Relaxed structures: La2PdCuGe2

A uniaxial stress strained La2PdCuGe2 along [1-100]. Positive strain is tensile. The atoms and the rest of the lattice relaxed, so that the only stress is the imposed one.

La2PdCuGe2 (P-6m2), relaxed in HISS:
{"group": "P-6m2", "cell": {"a": 4.327, "c": 8.407}, "sites": [["Cu", "1f", "2/3", "1/3", 0.5], ["Ge", "1d", "1/3", "2/3", 0.5], ["Ge", "1e", "2/3", "1/3", 0], ["La", "2g", 0, 0, 0.2492], ["Pd", "1c", "1/3", "2/3", 0]]}

La2PdCuGe2 (P-6m2), +0.8% uniaxial strain along [1-100], relaxed in r2SCAN:
{"group": "Amm2", "cell": {"a": 8.435, "b": 4.299, "c": 7.529}, "sites": [["Cu", "2b", 0.5, 0, 0.3343], ["Ge", "2a", 0, 0, 0.3331], ["Ge", "2b", 0.5, 0, 0.667], ["La", "4c", 0.2493, 0, 0.0002], ["Pd", "2a", 0, 0, 0.6652]]}

La2PdCuGe2 (P-6m2), +0.8% uniaxial strain along [1-100], relaxed in PBEsol:
{"group": "Amm2", "cell": {"a": 8.246, "b": 4.267, "c": 7.474}, "sites": [["Cu", "2b", 0.5, 0, 0.3345], ["Ge", "2a", 0, 0, 0.333], ["Ge", "2b", 0.5, 0, 0.6671], ["La", "4c", 0.2497, 0, 0.0002], ["Pd", "2a", 0, 0, 0.665]]}

La2PdCuGe2 (P-6m2), +0.8% uniaxial strain along [1-100], relaxed in r2SCAN+SOC:
{"group": "Amm2", "cell": {"a": 8.444, "b": 4.296, "c": 7.525}, "sites": [["Cu", "2b", 0.5, 0, 0.3343], ["Ge", "2a", 0, 0, 0.3331], ["Ge", "2b", 0.5, 0, 0.667], ["La", "4c", 0.2492, 0, 0.0002], ["Pd", "2a", 0, 0, 0.6652]]}

La2PdCuGe2 (P-6m2), +0.8% uniaxial strain along [1-100], relaxed in HISS:
{"group": "Amm2", "cell": {"a": 8.392, "b": 4.311, "c": 7.555}, "sites": [["Cu", "2b", 0.5, 0, 0.3346], ["Ge", "2a", 0, 0, 0.333], ["Ge", "2b", 0.5, 0, 0.6666], ["La", "4c", 0.2492, 0, 0.0002], ["Pd", "2a", 0, 0, 0.6653]]}

La2PdCuGe2 (P-6m2), +0.8% uniaxial strain along [1-100], relaxed in HSE06:
{"group": "Amm2", "cell": {"a": 8.395, "b": 4.314, "c": 7.559}, "sites": [["Cu", "2b", 0.5, 0, 0.3345], ["Ge", "2a", 0, 0, 0.333], ["Ge", "2b", 0.5, 0, 0.6667], ["La", "4c", 0.249, 0, 0.0002], ["Pd", "2a", 0, 0, 0.6652]]}

La2PdCuGe2 (P-6m2), +1.6% uniaxial strain along [1-100], relaxed in r2SCAN:
{"group": "Amm2", "cell": {"a": 8.417, "b": 4.285, "c": 7.588}, "sites": [["Cu", "2b", 0.5, 0, 0.3352], ["Ge", "2a", 0, 0, 0.3329], ["Ge", "2b", 0.5, 0, 0.6673], ["La", "4c", 0.2493, 0, 0.0004], ["Pd", "2a", 0, 0, 0.6637]]}

La2PdCuGe2 (P-6m2), +1.6% uniaxial strain along [1-100], relaxed in PBEsol:
{"group": "Amm2", "cell": {"a": 8.223, "b": 4.254, "c": 7.534}, "sites": [["Cu", "2b", 0.5, 0, 0.3356], ["Ge", "2a", 0, 0, 0.3327], ["Ge", "2b", 0.5, 0, 0.6676], ["La", "4c", 0.2497, 0, 0.0004], ["Pd", "2a", 0, 0, 0.6634]]}

La2PdCuGe2 (P-6m2), +1.6% uniaxial strain along [1-100], relaxed in r2SCAN+SOC:
{"group": "Amm2", "cell": {"a": 8.427, "b": 4.281, "c": 7.585}, "sites": [["Cu", "2b", 0.5, 0, 0.3352], ["Ge", "2a", 0, 0, 0.3329], ["Ge", "2b", 0.5, 0, 0.6673], ["La", "4c", 0.2492, 0, 0.0004], ["Pd", "2a", 0, 0, 0.6637]]}

La2PdCuGe2 (P-6m2), +1.6% uniaxial strain along [1-100], relaxed in HISS:
{"group": "Amm2", "cell": {"a": 8.375, "b": 4.298, "c": 7.615}, "sites": [["Cu", "2b", 0.5, 0, 0.3355], ["Ge", "2a", 0, 0, 0.3328], ["Ge", "2b", 0.5, 0, 0.6667], ["La", "4c", 0.2494, 0, 0.0005], ["Pd", "2a", 0, 0, 0.6641]]}

La2PdCuGe2 (P-6m2), +1.6% uniaxial strain along [1-100], relaxed in HSE06:
{"group": "Amm2", "cell": {"a": 8.377, "b": 4.3, "c": 7.619}, "sites": [["Cu", "2b", 0.5, 0, 0.3355], ["Ge", "2a", 0, 0, 0.3327], ["Ge", "2b", 0.5, 0, 0.6668], ["La", "4c", 0.2492, 0, 0.0005], ["Pd", "2a", 0, 0, 0.6639]]}

La2PdCuGe2 (P-6m2), +2.4% uniaxial strain along [1-100], relaxed in r2SCAN:
{"group": "Amm2", "cell": {"a": 8.401, "b": 4.27, "c": 7.648}, "sites": [["Cu", "2b", 0.5, 0, 0.336], ["Ge", "2a", 0, 0, 0.3327], ["Ge", "2b", 0.5, 0, 0.6677], ["La", "4c", 0.2493, 0, 0.0007], ["Pd", "2a", 0, 0, 0.6623]]}

La2PdCuGe2 (P-6m2), +2.4% uniaxial strain along [1-100], relaxed in PBEsol:
{"group": "Amm2", "cell": {"a": 8.202, "b": 4.241, "c": 7.593}, "sites": [["Cu", "2b", 0.5, 0, 0.3365], ["Ge", "2a", 0, 0, 0.3324], ["Ge", "2b", 0.5, 0, 0.6681], ["La", "4c", 0.2496, 0, 0.0006], ["Pd", "2a", 0, 0, 0.6618]]}

La2PdCuGe2 (P-6m2), +2.4% uniaxial strain along [1-100], relaxed in r2SCAN+SOC:
{"group": "Amm2", "cell": {"a": 8.41, "b": 4.267, "c": 7.644}, "sites": [["Cu", "2b", 0.5, 0, 0.3361], ["Ge", "2a", 0, 0, 0.3327], ["Ge", "2b", 0.5, 0, 0.6677], ["La", "4c", 0.2491, 0, 0.0007], ["Pd", "2a", 0, 0, 0.6622]]}

La2PdCuGe2 (P-6m2), +2.4% uniaxial strain along [1-100], relaxed in HISS:
{"group": "Amm2", "cell": {"a": 8.356, "b": 4.286, "c": 7.675}, "sites": [["Cu", "2b", 0.5, 0, 0.3361], ["Ge", "2a", 0, 0, 0.3325], ["Ge", "2b", 0.5, 0, 0.6669], ["La", "4c", 0.2497, 0, 0.0008], ["Pd", "2a", 0, 0, 0.663]]}

La2PdCuGe2 (P-6m2), +2.4% uniaxial strain along [1-100], relaxed in HSE06:
{"group": "Amm2", "cell": {"a": 8.355, "b": 4.289, "c": 7.679}, "sites": [["Cu", "2b", 0.5, 0, 0.3362], ["Ge", "2a", 0, 0, 0.3324], ["Ge", "2b", 0.5, 0, 0.667], ["La", "4c", 0.2494, 0, 0.0008], ["Pd", "2a", 0, 0, 0.6628]]}

La2PdCuGe2 (P-6m2), +2.4% uniaxial strain along [1-100], other dimensions held, relaxed in r2SCAN:
{"group": "Amm2", "cell": {"a": 8.452, "b": 4.312, "c": 7.648}, "sites": [["Cu", "2b", 0.5, 0, 0.3351], ["Ge", "2a", 0, 0, 0.3328], ["Ge", "2b", 0.5, 0, 0.6674], ["La", "4c", 0.2489, 0, 0.0005], ["Pd", "2a", 0, 0, 0.6636]]}

La2PdCuGe2 (P-6m2), +2.4% uniaxial strain along [1-100], other dimensions held, relaxed in PBEsol:
{"group": "Amm2", "cell": {"a": 8.269, "b": 4.281, "c": 7.593}, "sites": [["Cu", "2b", 0.5, 0, 0.3356], ["Ge", "2a", 0, 0, 0.3327], ["Ge", "2b", 0.5, 0, 0.6676], ["La", "4c", 0.2492, 0, 0.0005], ["Pd", "2a", 0, 0, 0.6631]]}

La2PdCuGe2 (P-6m2), +2.4% uniaxial strain along [1-100], other dimensions held, relaxed in r2SCAN+SOC:
{"group": "Amm2", "cell": {"a": 8.461, "b": 4.31, "c": 7.644}, "sites": [["Cu", "2b", 0.5, 0, 0.3351], ["Ge", "2a", 0, 0, 0.3329], ["Ge", "2b", 0.5, 0, 0.6673], ["La", "4c", 0.2487, 0, 0.0006], ["Pd", "2a", 0, 0, 0.6636]]}

La2PdCuGe2 (P-6m2), +2.4% uniaxial strain along [1-100], other dimensions held, relaxed in HISS:
{"group": "Amm2", "cell": {"a": 8.407, "b": 4.327, "c": 7.675}, "sites": [["Cu", "2b", 0.5, 0, 0.3354], ["Ge", "2a", 0, 0, 0.3327], ["Ge", "2b", 0.5, 0, 0.6667], ["La", "4c", 0.2491, 0, 0.0006], ["Pd", "2a", 0, 0, 0.664]]}

La2PdCuGe2 (P-6m2), +2.4% uniaxial strain along [1-100], other dimensions held, relaxed in HSE06:
{"group": "Amm2", "cell": {"a": 8.411, "b": 4.329, "c": 7.679}, "sites": [["Cu", "2b", 0.5, 0, 0.3354], ["Ge", "2a", 0, 0, 0.3327], ["Ge", "2b", 0.5, 0, 0.6668], ["La", "4c", 0.2488, 0, 0.0006], ["Pd", "2a", 0, 0, 0.6639]]}
